Relaxed structures: FeCoO2

Biaxial strain was applied to FeCoO2 in the (100) plane. Positive strain is tensile. Indices refer to the conventional cell of the ordered crystal (P2/m). The atoms and the rest of the lattice relaxed, so that the only stress is the imposed one.

FeCoO2 (P2/m), -0.75% biaxial strain in the (100) plane, spin-polarized, relaxed in PBEsol (VASP):
{"group": "P2/m", "cell": {"a": 3.144, "b": 2.768, "c": 4.15, "beta": 98.57}, "sites": [["Co", "1h", 0.5, 0.5, 0.5], ["Fe", "1a", 0, 0, 0], ["O", "1c", 0, 0, 0.5], ["O", "1e", 0.5, 0.5, 0]]}

FeCoO2 (P2/m), -1.5% biaxial strain in the (100) plane, spin-polarized, relaxed in PBEsol (VASP):
{"group": "P2/m", "cell": {"a": 3.168, "b": 2.747, "c": 4.118, "beta": 98.41}, "sites": [["Co", "1h", 0.5, 0.5, 0.5], ["Fe", "1a", 0, 0, 0], ["O", "1c", 0, 0, 0.5], ["O", "1e", 0.5, 0.5, 0]]}

FeCoO2 (P2/m), -2.25% biaxial strain in the (100) plane, spin-polarized, relaxed in PBEsol (VASP):
{"group": "P2/m", "cell": {"a": 3.192, "b": 2.726, "c": 4.087, "beta": 98.24}, "sites": [["Co", "1h", 0.5, 0.5, 0.5], ["Fe", "1a", 0, 0, 0], ["O", "1c", 0, 0, 0.5], ["O", "1e", 0.5, 0.5, 0]]}

FeCoO2 (P2/m), -2.25% biaxial strain in the (100) plane, other dimensions held, spin-polarized, relaxed in PBEsol (VASP):
{"group": "P2/m", "cell": {"a": 3.119, "b": 2.726, "c": 4.087, "beta": 98.51}, "sites": [["Co", "1h", 0.5, 0.5, 0.5], ["Fe", "1a", 0, 0, 0], ["O", "1c", 0, 0, 0.5], ["O", "1e", 0.5, 0.5, 0]]}
